Relaxed structures: CuSe2

Films of CuSe2 were cut with (001), (010), (100) or (110) faces. Each has the bulk's composition, and bare surfaces. The in-plane lattice was held at the bulk's, and all atoms relaxed.

The (001) surface of CuSe2 (Pnnm), 9.5 Å film, relaxed in PBE (VASP):
15
Lattice="5.0603 0 0 0 6.2283 0 0 0 20.6271" pbc="T T F"
Se 0.875 2.313 6.469
Se 4.186 3.915 6.469
Cu 0 0 6.854
Cu 2.53 3.114 8.307
Se 3.434 0.767 8.451
Se 1.626 5.462 8.451
Cu 0 0 10.314
Se 0.946 2.395 10.314
Se 4.114 3.834 10.314
Se 3.434 0.767 12.176
Se 1.626 5.462 12.176
Cu 2.53 3.114 12.32
Cu 0 0 13.774
Se 0.875 2.313 14.158
Se 4.186 3.915 14.158

The (010) surface of CuSe2 (Pnnm), 12.5 Å film, relaxed in PBE (VASP):
12
Lattice="3.8132 0 0 0 5.0603 0 0 0 23.7667" pbc="T T F"
Se 0 4.019 6.292
Cu 1.907 2.673 7.175
Se 0 1.068 7.448
Se 1.907 3.518 9.61
Cu 0 4.948 10.446
Se 1.907 1.485 10.906
Se 0 4.015 12.861
Cu 1.907 2.418 13.321
Se 0 0.988 14.157
Se 1.907 3.598 16.319
Cu 0 0.143 16.592
Se 1.907 1.489 17.475

The (110) surface of CuSe2 (Pnnm), 7.9 Å film, relaxed in PBE (VASP):
12
Lattice="3.8132 0 0 0 8.0248 0 0 0 20.2812" pbc="T T F"
Se 0 0.573 6.704
Se 1.907 5.222 6.842
Cu 1.907 7.483 7.758
Cu 0 4.375 7.971
Se 1.907 3.281 8.914
Se 0 0.264 9.093
Se 0 6.21 11.188
Se 1.907 3.193 11.368
Cu 0 2.099 12.31
Cu 1.907 7.016 12.523
Se 1.907 1.252 13.439
Se 0 5.901 13.577
